Relaxed structures: TaW6Al

One point defect at a time was put into TaW6Al: Al vacancy; Ta vacancy. The perfect cell has 32 atoms. Its lattice was held, and the atoms relaxed.

TaW6Al (P4/mmm), relaxed in r2SCAN+SOC:
{"group": "P4/mmm", "cell": {"a": 4.49, "c": 6.354}, "sites": [["Al", "1d", 0.5, 0.5, 0.5], ["Ta", "1a", 0, 0, 0], ["W", "1b", 0, 0, 0.5], ["W", "1c", 0.5, 0.5, 0], ["W", "4i", 0, 0.5, 0.2484]]}

A neutral Al vacancy in TaW6Al (P4/mmm), 32-atom cell, relaxed in r2SCAN:
{"group": "I4/mmm", "cell": {"a": 8.969, "c": 12.726}, "sites": [["Al", "2b", 0, 0, 0.5], ["Al", "4c", 0, 0.5, 0], ["Ta", "8f", 0.25, 0.25, 0.25], ["W", "4d", 0, 0.5, 0.25], ["W", "4e", 0, 0, 0.2515], ["W", "8h", 0.2462, 0.2462, 0.5], ["W", "16n", 0, 0.241, 0.1212], ["W", "16n", 0, 0.2527, 0.3719]]}

A neutral Al vacancy in TaW6Al (P4/mmm), 32-atom cell, relaxed in PBEsol:
{"group": "I4/mmm", "cell": {"a": 8.923, "c": 12.676}, "sites": [["Al", "2b", 0, 0, 0.5], ["Al", "4c", 0, 0.5, 0], ["Ta", "8f", 0.25, 0.25, 0.25], ["W", "4d", 0, 0.5, 0.25], ["W", "4e", 0, 0, 0.251], ["W", "8h", 0.2463, 0.2463, 0.5], ["W", "16n", 0, 0.2412, 0.1215], ["W", "16n", 0, 0.2525, 0.3719]]}

A neutral Ta vacancy in TaW6Al (P4/mmm), 32-atom cell, relaxed in r2SCAN:
{"group": "I4/mmm", "cell": {"a": 8.969, "c": 12.726}, "sites": [["Al", "8f", 0.25, 0.25, 0.25], ["Ta", "2b", 0, 0, 0.5], ["Ta", "4c", 0, 0.5, 0], ["W", "4d", 0, 0.5, 0.25], ["W", "4e", 0, 0, 0.2511], ["W", "8h", 0.2495, 0.2495, 0], ["W", "16n", 0, 0.2425, 0.1201], ["W", "16n", 0, 0.2529, 0.376]]}

A neutral Ta vacancy in TaW6Al (P4/mmm), 32-atom cell, relaxed in PBEsol:
{"group": "I4/mmm", "cell": {"a": 8.923, "c": 12.676}, "sites": [["Al", "8f", 0.25, 0.25, 0.25], ["Ta", "2b", 0, 0, 0.5], ["Ta", "4c", 0, 0.5, 0], ["W", "4d", 0, 0.5, 0.25], ["W", "4e", 0, 0, 0.251], ["W", "8h", 0.2495, 0.2495, 0], ["W", "16n", 0, 0.2426, 0.1201], ["W", "16n", 0, 0.2528, 0.3761]]}

A neutral Ta vacancy in TaW6Al (P4/mmm), 32-atom cell, relaxed in r2SCAN+SOC:
{"group": "I4/mmm", "cell": {"a": 8.98, "c": 12.707}, "sites": [["Al", "8f", 0.25, 0.25, 0.25], ["Ta", "2b", 0, 0, 0.5], ["Ta", "4c", 0, 0.5, 0], ["W", "4d", 0, 0.5, 0.25], ["W", "4e", 0, 0, 0.2508], ["W", "8h", 0.2495, 0.2495, 0], ["W", "16n", 0, 0.2427, 0.1203], ["W", "16n", 0, 0.2524, 0.3758]]}
